Relaxed structures: CaY2Pd

One point defect at a time was put into CaY2Pd: Ca vacancy; Pd vacancy. The perfect cell has 32 atoms. Its lattice was held, and the atoms relaxed.

CaY2Pd (P4/mmm), relaxed in PBEsol:
{"group": "P4/mmm", "cell": {"a": 3.536, "c": 9.043}, "sites": [["Ca", "1a", 0, 0, 0], ["Pd", "1b", 0, 0, 0.5], ["Y", "2h", 0.5, 0.5, 0.3203]]}

CaY2Pd (P4/mmm), relaxed in r2SCAN+rVV10:
{"group": "P4/mmm", "cell": {"a": 3.558, "c": 9.243}, "sites": [["Ca", "1a", 0, 0, 0], ["Pd", "1b", 0, 0, 0.5], ["Y", "2h", 0.5, 0.5, 0.3221]]}

A neutral Ca vacancy in CaY2Pd (P4/mmm), 32-atom cell, relaxed in r2SCAN:
{"group": "I4/mmm", "cell": {"a": 10.116, "c": 18.529}, "sites": [["Ca", "2b", 0, 0, 0.5], ["Ca", "4c", 0, 0.5, 0], ["Ca", "8h", 0.2113, 0.2113, 0], ["Pd", "4d", 0, 0.5, 0.25], ["Pd", "4e", 0, 0, 0.2739], ["Pd", "8f", 0.25, 0.25, 0.25], ["Y", "16n", 0, 0.247, 0.1717], ["Y", "16n", 0, 0.2556, 0.349]]}

A neutral Ca vacancy in CaY2Pd (P4/mmm), 32-atom cell, relaxed in PBEsol:
{"group": "I4/mmm", "cell": {"a": 10.003, "c": 18.086}, "sites": [["Ca", "2b", 0, 0, 0.5], ["Ca", "4c", 0, 0.5, 0], ["Ca", "8h", 0.2133, 0.2133, 0], ["Pd", "4d", 0, 0.5, 0.25], ["Pd", "4e", 0, 0, 0.2753], ["Pd", "8f", 0.25, 0.25, 0.25], ["Y", "16n", 0, 0.2474, 0.1705], ["Y", "16n", 0, 0.2549, 0.3503]]}

A neutral Ca vacancy in CaY2Pd (P4/mmm), 32-atom cell, relaxed in r2SCAN+rVV10:
{"group": "I4/mmm", "cell": {"a": 10.062, "c": 18.486}, "sites": [["Ca", "2b", 0, 0, 0.5], ["Ca", "4c", 0, 0.5, 0], ["Ca", "8h", 0.2098, 0.2098, 0], ["Pd", "4d", 0, 0.5, 0.25], ["Pd", "4e", 0, 0, 0.2745], ["Pd", "8f", 0.25, 0.25, 0.25], ["Y", "16n", 0, 0.2465, 0.1716], ["Y", "16n", 0, 0.256, 0.3494]]}

A neutral Pd vacancy in CaY2Pd (P4/mmm), 32-atom cell, relaxed in r2SCAN:
{"group": "I4/mmm", "cell": {"a": 10.116, "c": 18.529}, "sites": [["Ca", "4d", 0, 0.5, 0.25], ["Ca", "4e", 0, 0, 0.2495], ["Ca", "8f", 0.25, 0.25, 0.25], ["Pd", "2b", 0, 0, 0.5], ["Pd", "4c", 0, 0.5, 0], ["Pd", "8h", 0.2465, 0.2465, 0], ["Y", "16n", 0, 0.2503, 0.4113], ["Y", "16n", 0, 0.2509, 0.0887]]}

A neutral Pd vacancy in CaY2Pd (P4/mmm), 32-atom cell, relaxed in PBEsol:
{"group": "I4/mmm", "cell": {"a": 10.003, "c": 18.086}, "sites": [["Ca", "4d", 0, 0.5, 0.25], ["Ca", "4e", 0, 0, 0.25], ["Ca", "8f", 0.25, 0.25, 0.25], ["Pd", "2b", 0, 0, 0.5], ["Pd", "4c", 0, 0.5, 0], ["Pd", "8h", 0.246, 0.246, 0], ["Y", "16n", 0, 0.2503, 0.4103], ["Y", "16n", 0, 0.2508, 0.09]]}

A neutral Pd vacancy in CaY2Pd (P4/mmm), 32-atom cell, relaxed in r2SCAN+rVV10:
{"group": "I4/mmm", "cell": {"a": 10.062, "c": 18.486}, "sites": [["Ca", "4d", 0, 0.5, 0.25], ["Ca", "4e", 0, 0, 0.2494], ["Ca", "8f", 0.25, 0.25, 0.25], ["Pd", "2b", 0, 0, 0.5], ["Pd", "4c", 0, 0.5, 0], ["Pd", "8h", 0.2475, 0.2475, 0], ["Y", "16n", 0, 0.2503, 0.0887], ["Y", "16n", 0, 0.2505, 0.411]]}
